Relaxed structures: Ag3AsO4

In Ag3AsO4, one As atom in 4 was replaced by Na, Sc or Ta. All runs used one cell of 32 atoms, in which the atoms and the lattice relaxed.

Ag3AsO4 (P-43n), relaxed in r2SCAN+SOC:
{"group": "P-43n", "cell": {"a": 6.139}, "sites": [["Ag", "6c", 0, 0.25, 0.5], ["As", "2a", 0, 0, 0], ["O", "8e", 0.1601, 0.1601, 0.1601]]}

Ag3AsO4 (P-43n), relaxed in HSE06:
{"group": "P-43n", "cell": {"a": 6.19}, "sites": [["Ag", "6c", 0, 0.25, 0.5], ["As", "2a", 0, 0, 0], ["O", "8e", 0.1581, 0.1581, 0.1581]]}

Ag3AsO4 (P-43n), relaxed in HISS:
{"group": "P-43n", "cell": {"a": 6.157}, "sites": [["Ag", "6c", 0, 0.25, 0.5], ["As", "2a", 0, 0, 0], ["O", "8e", 0.1575, 0.1575, 0.1575]]}

Na substituting for As in Ag3AsO4 (P-43n), 1 in 4, relaxed in r2SCAN:
{"group": "F23", "cell": {"a": 12.17}, "sites": [["Ag", "48h", 0.0034, 0.116, 0.2456], ["As", "4b", 0, 0, 0.5], ["As", "4c", 0.25, 0.25, 0.25], ["As", "4d", 0.25, 0.25, 0.75], ["Na", "4a", 0, 0, 0], ["O", "16e", 0.0812, 0.0812, 0.5812], ["O", "16e", 0.1032, 0.1032, 0.1032], ["O", "16e", 0.1688, 0.1688, 0.3312], ["O", "16e", 0.1691, 0.1691, 0.8309]]}

Na substituting for As in Ag3AsO4 (P-43n), 1 in 4, relaxed in PBEsol:
{"group": "F23", "cell": {"a": 12.084}, "sites": [["Ag", "48h", 0.0034, 0.1162, 0.246], ["As", "4b", 0, 0, 0.5], ["As", "4c", 0.25, 0.25, 0.25], ["As", "4d", 0.25, 0.25, 0.75], ["Na", "4a", 0, 0, 0], ["O", "16e", 0.0827, 0.0827, 0.5827], ["O", "16e", 0.1044, 0.1044, 0.1044], ["O", "16e", 0.1674, 0.1674, 0.3326], ["O", "16e", 0.1676, 0.1676, 0.8324]]}

Na substituting for As in Ag3AsO4 (P-43n), 1 in 4, relaxed in r2SCAN+SOC:
{"group": "F23", "cell": {"a": 12.169}, "sites": [["Ag", "48h", 0.0034, 0.116, 0.2455], ["As", "4b", 0, 0, 0.5], ["As", "4c", 0.25, 0.25, 0.25], ["As", "4d", 0.25, 0.25, 0.75], ["Na", "4a", 0, 0, 0], ["O", "16e", 0.0813, 0.0813, 0.5813], ["O", "16e", 0.1032, 0.1032, 0.1032], ["O", "16e", 0.1688, 0.1688, 0.3312], ["O", "16e", 0.1691, 0.1691, 0.8309]]}

Na substituting for As in Ag3AsO4 (P-43n), 1 in 4, relaxed in HSE06:
{"group": "F23", "cell": {"a": 12.249}, "sites": [["Ag", "48h", 0.004, 0.1159, 0.245], ["As", "4b", 0, 0, 0.5], ["As", "4c", 0.25, 0.25, 0.25], ["As", "4d", 0.25, 0.25, 0.75], ["Na", "4a", 0, 0, 0], ["O", "16e", 0.0803, 0.0803, 0.5803], ["O", "16e", 0.1025, 0.1025, 0.1025], ["O", "16e", 0.1698, 0.1698, 0.3302], ["O", "16e", 0.17, 0.17, 0.83]]}

Na substituting for As in Ag3AsO4 (P-43n), 1 in 4, relaxed in HISS:
{"group": "F23", "cell": {"a": 12.181}, "sites": [["Ag", "48h", 0.0037, 0.1161, 0.2451], ["As", "4b", 0, 0, 0.5], ["As", "4c", 0.25, 0.25, 0.25], ["As", "4d", 0.25, 0.25, 0.75], ["Na", "4a", 0, 0, 0], ["O", "16e", 0.08, 0.08, 0.58], ["O", "16e", 0.1026, 0.1026, 0.1026], ["O", "16e", 0.17, 0.17, 0.33], ["O", "16e", 0.1703, 0.1703, 0.8297]]}

Sc substituting for As in Ag3AsO4 (P-43n), 1 in 4, relaxed in r2SCAN:
{"group": "F23", "cell": {"a": 12.228}, "sites": [["Ag", "48h", 0.0021, 0.1192, 0.2475], ["As", "4b", 0, 0, 0.5], ["As", "4c", 0.25, 0.25, 0.25], ["As", "4d", 0.25, 0.25, 0.75], ["O", "16e", 0.0807, 0.0807, 0.5807], ["O", "16e", 0.0938, 0.0938, 0.0938], ["O", "16e", 0.1695, 0.1695, 0.3305], ["O", "16e", 0.1696, 0.1696, 0.8304], ["Sc", "4a", 0, 0, 0]]}

Sc substituting for As in Ag3AsO4 (P-43n), 1 in 4, relaxed in PBEsol:
{"group": "F23", "cell": {"a": 12.134}, "sites": [["Ag", "48h", 0.0021, 0.1185, 0.2473], ["As", "4b", 0, 0, 0.5], ["As", "4c", 0.25, 0.25, 0.25], ["As", "4d", 0.25, 0.25, 0.75], ["O", "16e", 0.0822, 0.0822, 0.5822], ["O", "16e", 0.0945, 0.0945, 0.0945], ["O", "16e", 0.1681, 0.1681, 0.3319], ["O", "16e", 0.1681, 0.1681, 0.8319], ["Sc", "4a", 0, 0, 0]]}

Sc substituting for As in Ag3AsO4 (P-43n), 1 in 4, relaxed in r2SCAN+SOC:
{"group": "F23", "cell": {"a": 12.226}, "sites": [["Ag", "48h", 0.0021, 0.1191, 0.2475], ["As", "4b", 0, 0, 0.5], ["As", "4c", 0.25, 0.25, 0.25], ["As", "4d", 0.25, 0.25, 0.75], ["O", "16e", 0.0807, 0.0807, 0.5807], ["O", "16e", 0.0938, 0.0938, 0.0938], ["O", "16e", 0.1695, 0.1695, 0.3305], ["O", "16e", 0.1696, 0.1696, 0.8304], ["Sc", "4a", 0, 0, 0]]}

Sc substituting for As in Ag3AsO4 (P-43n), 1 in 4, relaxed in HSE06:
{"group": "F23", "cell": {"a": 12.315}, "sites": [["Ag", "48h", 0.0026, 0.1196, 0.247], ["As", "4b", 0, 0, 0.5], ["As", "4c", 0.25, 0.25, 0.25], ["As", "4d", 0.25, 0.25, 0.75], ["O", "16e", 0.0798, 0.0798, 0.5798], ["O", "16e", 0.0928, 0.0928, 0.0928], ["O", "16e", 0.1704, 0.1704, 0.3296], ["O", "16e", 0.1705, 0.1705, 0.8295], ["Sc", "4a", 0, 0, 0]]}

Sc substituting for As in Ag3AsO4 (P-43n), 1 in 4, relaxed in HISS:
{"group": "F23", "cell": {"a": 12.253}, "sites": [["Ag", "48h", 0.0024, 0.12, 0.2474], ["As", "4b", 0, 0, 0.5], ["As", "4c", 0.25, 0.25, 0.25], ["As", "4d", 0.25, 0.25, 0.75], ["O", "16e", 0.0794, 0.0794, 0.5794], ["O", "16e", 0.093, 0.093, 0.093], ["O", "16e", 0.1707, 0.1707, 0.3293], ["O", "16e", 0.1708, 0.1708, 0.8292], ["Sc", "4a", 0, 0, 0]]}

Ta substituting for As in Ag3AsO4 (P-43n), 1 in 4, relaxed in r2SCAN:
{"group": "F23", "cell": {"a": 12.329}, "sites": [["Ag", "48h", 0.0002, 0.1277, 0.252], ["As", "4b", 0, 0, 0.5], ["As", "4c", 0.25, 0.25, 0.25], ["As", "4d", 0.25, 0.25, 0.75], ["O", "16e", 0.0798, 0.0798, 0.5798], ["O", "16e", 0.0872, 0.0872, 0.0872], ["O", "16e", 0.1702, 0.1702, 0.8298], ["O", "16e", 0.1703, 0.1703, 0.3297], ["Ta", "4a", 0, 0, 0]]}

Ta substituting for As in Ag3AsO4 (P-43n), 1 in 4, relaxed in PBEsol:
{"group": "F23", "cell": {"a": 12.226}, "sites": [["Ag", "48h", 0.0002, 0.1271, 0.2514], ["As", "4b", 0, 0, 0.5], ["As", "4c", 0.25, 0.25, 0.25], ["As", "4d", 0.25, 0.25, 0.75], ["O", "16e", 0.0812, 0.0812, 0.5812], ["O", "16e", 0.0883, 0.0883, 0.0883], ["O", "16e", 0.1687, 0.1687, 0.8313], ["O", "16e", 0.1688, 0.1688, 0.3312], ["Ta", "4a", 0, 0, 0]]}

Ta substituting for As in Ag3AsO4 (P-43n), 1 in 4, relaxed in r2SCAN+SOC:
{"group": "F23", "cell": {"a": 12.327}, "sites": [["Ag", "48h", 0.0002, 0.1277, 0.2519], ["As", "4b", 0, 0, 0.5], ["As", "4c", 0.25, 0.25, 0.25], ["As", "4d", 0.25, 0.25, 0.75], ["O", "16e", 0.0798, 0.0798, 0.5798], ["O", "16e", 0.0872, 0.0872, 0.0872], ["O", "16e", 0.1702, 0.1702, 0.8298], ["O", "16e", 0.1702, 0.1702, 0.3298], ["Ta", "4a", 0, 0, 0]]}

Ta substituting for As in Ag3AsO4 (P-43n), 1 in 4, relaxed in HSE06:
{"group": "F23", "cell": {"a": 12.436}, "sites": [["Ag", "48h", 0.0004, 0.1278, 0.2521], ["As", "4b", 0, 0, 0.5], ["As", "4c", 0.25, 0.25, 0.25], ["As", "4d", 0.25, 0.25, 0.75], ["O", "16e", 0.0787, 0.0787, 0.5787], ["O", "16e", 0.0862, 0.0862, 0.0862], ["O", "16e", 0.1712, 0.1712, 0.8288], ["O", "16e", 0.1713, 0.1713, 0.3287], ["Ta", "4a", 0, 0, 0]]}

Ta substituting for As in Ag3AsO4 (P-43n), 1 in 4, relaxed in HISS:
{"group": "F23", "cell": {"a": 12.374}, "sites": [["Ag", "48h", 0.0004, 0.1274, 0.2524], ["As", "4b", 0, 0, 0.5], ["As", "4c", 0.25, 0.25, 0.25], ["As", "4d", 0.25, 0.25, 0.75], ["O", "16e", 0.0784, 0.0784, 0.5784], ["O", "16e", 0.0862, 0.0862, 0.0862], ["O", "16e", 0.1715, 0.1715, 0.8285], ["O", "16e", 0.1716, 0.1716, 0.3284], ["Ta", "4a", 0, 0, 0]]}
